Relaxed structures: W2C

One point defect at a time was put into W2C: C vacancy (site 1 of 2); C interstitial; W interstitial. The perfect cell has 27 atoms. Its lattice was held, and the atoms relaxed.

A neutral C vacancy (site 1 of 2) in W2C (P-31m), 27-atom cell, relaxed in r2SCAN (VASP):
{"group": "R-3m", "cell": {"a": 9.068, "c": 14.243}, "sites": [["C", "6c", 0, 0, 0.3336], ["C", "18g", 0, 0.3362, 0.5], ["W", "18h", 0.1078, 0.2155, 0.9182], ["W", "18h", 0.11, 0.555, 0.2505], ["W", "18h", 0.111, 0.222, 0.2514]]}

A neutral C vacancy (site 1 of 2) in W2C (P-31m), 27-atom cell, relaxed in PBEsol (VASP):
{"group": "R-3m", "cell": {"a": 9.02, "c": 14.215}, "sites": [["C", "6c", 0, 0, 0.334], ["C", "18g", 0, 0.3363, 0.5], ["W", "18h", 0.1079, 0.2159, 0.9183], ["W", "18h", 0.1096, 0.5548, 0.2505], ["W", "18h", 0.1109, 0.2218, 0.2513]]}

A neutral C interstitial in W2C (P-31m), 27-atom cell, relaxed in r2SCAN (VASP):
{"group": "R32", "cell": {"a": 9.068, "c": 14.243}, "sites": [["C", "3a", 0, 0, 0], ["C", "3b", 0, 0, 0.5], ["C", "6c", 0, 0, 0.1764], ["C", "9d", 0, 0.6701, 0], ["C", "9e", 0, 0.3323, 0.5], ["W", "18f", 0.1074, 0.5544, 0.9194], ["W", "18f", 0.1104, 0.2216, 0.9152], ["W", "18f", 0.1105, 0.8894, 0.5841]]}

A neutral C interstitial in W2C (P-31m), 27-atom cell, relaxed in PBEsol (VASP):
{"group": "R32", "cell": {"a": 9.02, "c": 14.215}, "sites": [["C", "3a", 0, 0, 0], ["C", "3b", 0, 0, 0.5], ["C", "6c", 0, 0, 0.1755], ["C", "9d", 0, 0.6695, 0], ["C", "9e", 0, 0.3323, 0.5], ["W", "18f", 0.1075, 0.5541, 0.9192], ["W", "18f", 0.1105, 0.221, 0.5842], ["W", "18f", 0.1108, 0.8892, 0.9152]]}

A neutral W interstitial in W2C (P-31m), 27-atom cell, relaxed in r2SCAN (VASP):
28
Lattice="5.2353 0 4.7477 -2.6177 4.5339 4.7477 -2.6177 -4.5339 4.7477" pbc="T T T"
W 0.349 0.711 2.412
W -1.761 -2.943 3.571
W 3.487 0.15 3.613
W -1.707 3.149 3.613
W 0.952 -1.574 3.72
W -1.932 0.091 3.72
C 0.066 0.223 4.537
C -2.575 -4.353 4.903
W -0.86 -1.381 5.944
W 1.67 0.114 5.977
W -0.829 1.557 5.977
C -0.114 -2.959 7.136
C -2.599 -1.525 7.136
C 2.666 -1.379 7.13
C -2.621 1.673 7.13
C 2.608 1.602 7.215
C -0.009 3.114 7.215
W 0.888 -1.27 8.272
W -1.637 0.188 8.272
W 0.885 1.641 8.377
W -1.44 -2.387 8.883
C 0.032 0.163 9.559
W 1.379 -2.702 10.417
W -3.123 -0.103 10.417
W 1.751 0.117 10.728
W -0.868 1.629 10.728
W 1.74 3.121 10.669
W -0.756 -1.202 10.957

A neutral W interstitial in W2C (P-31m), 27-atom cell, relaxed in PBEsol (VASP):
28
Lattice="5.2075 0 4.7382 -2.6037 4.5098 4.7382 -2.6037 -4.5098 4.7382" pbc="T T T"
W 0.34 0.696 2.411
W -1.748 -2.92 3.566
W 3.469 0.145 3.608
W -1.701 3.131 3.608
W 0.946 -1.567 3.716
W -1.922 0.089 3.716
C 0.063 0.216 4.54
C -2.56 -4.327 4.899
W -0.858 -1.379 5.93
W 1.671 0.114 5.966
W -0.829 1.557 5.966
C -0.117 -2.944 7.129
C -2.584 -1.52 7.129
C 2.649 -1.373 7.115
C -2.607 1.661 7.115
C 2.602 1.593 7.192
C -0.014 3.103 7.192
W 0.881 -1.266 8.246
W -1.629 0.183 8.246
W 0.883 1.636 8.36
W -1.437 -2.382 8.868
C 0.029 0.157 9.534
W 1.387 -2.671 10.391
W -3.1 -0.081 10.391
W 1.728 3.1 10.647
W 1.742 0.117 10.706
W -0.862 1.621 10.706
W -0.754 -1.2 10.935
